Computed properties of Hg3AlSn4 (Cmmm)

Hg3AlSn4 was modelled from In3GaSn4 (Cmmm) by replacing Ga by Al, then replacing In by Hg.

We optimised the atoms and lattice with plane-wave PBEsol in VASP, keeping the symmetry. For comparison we relaxed it with r2SCAN (VASP).

Computing times, on virtual CPUs of a shared Intel Xeon server
Method | k-points | One run
PBEsol (VASP) | 12×12×2 | 5.5 min on 1 CPU
MS-PBEl (VASP) | 12×12×2 | 3.3 min on 4 CPUs
r2SCAN (VASP) | 12×12×2 | 2.8 min on 4 CPUs
One run is the wall time to compute the 8-atom cell from scratch, at fixed geometry with those k-points, plus any analysis of its bands, orbitals and charges, which differs between methods.

The cell's proportions changed by 42% as it relaxed. A machine-learned potential finds that this structure, once disturbed, distorts and gains at least 22 meV per atom. In a related crystal, the density of states at E_F still moved on a denser k-mesh. The density of states is a broadened average over interpolated bands, and can be 20% or more from the value at the Fermi level itself.

Formation energy (eV/atom): PBEsol gives 0.033, r2SCAN gives 0.199
Volume per atom (Å³): PBEsol gives 23.98, r2SCAN gives 25.14
Density of states at E_F (states/eV per atom): PBEsol gives 0.48, r2SCAN gives 0.49

It has no band gap in PBEsol. Local-orbital AM05 in the program SIESTA has no result, as its relaxation didn't settle in 14 steps. The machine-learned potential MACE-MPA-0 has no result, as it relaxes the parent to another structure.

In PBEsol it is unstable against its elements.

The crystal is orthorhombic (Cmmm). Its primitive cell in extended XYZ format, in Å:
8
Lattice="2.2712 -2.49 0 2.2712 2.49 0 0 0 16.96" pbc="T T T"
Al 0 0 8.48
Hg 0 0 0
Hg 0 0 4.36
Hg 0 0 12.6
Sn 2.271 0 2.169
Sn 2.271 0 14.791
Sn 2.271 0 6.594
Sn 2.271 0 10.366